Computed properties of TaWO4 (P-6m2)

TaWO4 was built from TaWS4 (P-6m2; itself made from WS2 by substitution) by replacing S by O.

How was it computed?
Structure relaxed by rVV10 in a DFT program.

Computing times, on virtual CPUs of a shared Intel Xeon (Granite Rapids) server
Method | k-points | One run
rVV10 | 17×17×4 | 64 s on 1 CPU
r2SCAN | 17×17×4 | 4.2 min on 1 CPU
One run is the wall time to compute the 6-atom cell from scratch, at fixed geometry with those k-points, plus any analysis of its bands, orbitals and charges, which differs between methods.

The density of states is a broadened average over interpolated bands, and can be 20% or more from the value at the Fermi level itself. rVV10: This metal's phonons change too much with the k-mesh or smearing to give. The geometry comes from the rVV10 functional, which tends to make lattice constants too large, by up to about 3%.

What does the calculation predict?
Property | rVV10
Formation energy (eV/atom) | −2.195
Volume per atom (Å³) | 12.16
Density of states at E_F (states/eV per atom) | 0.51

It has no band gap in rVV10, and the states at the Fermi level are mainly Ta d and O p.

What is known of its stability?
At 0 K, rVV10 finds it unstable, with imaginary vibration at the zone centre (down to 275i cm⁻¹).

Where are the atoms?
{"space_group": "P-6m2 (No. 187)", "abc_angstrom": [2.929, 2.929, 9.819], "angles": [90, 90, 120], "sites": [["O", "2i", 0.6667, 0.3333, 0.3768], ["O", "2g", 0, 0, 0.1242], ["Ta", "1b", 0, 0, 0.5], ["W", "1e", 0.6667, 0.3333, 0]]}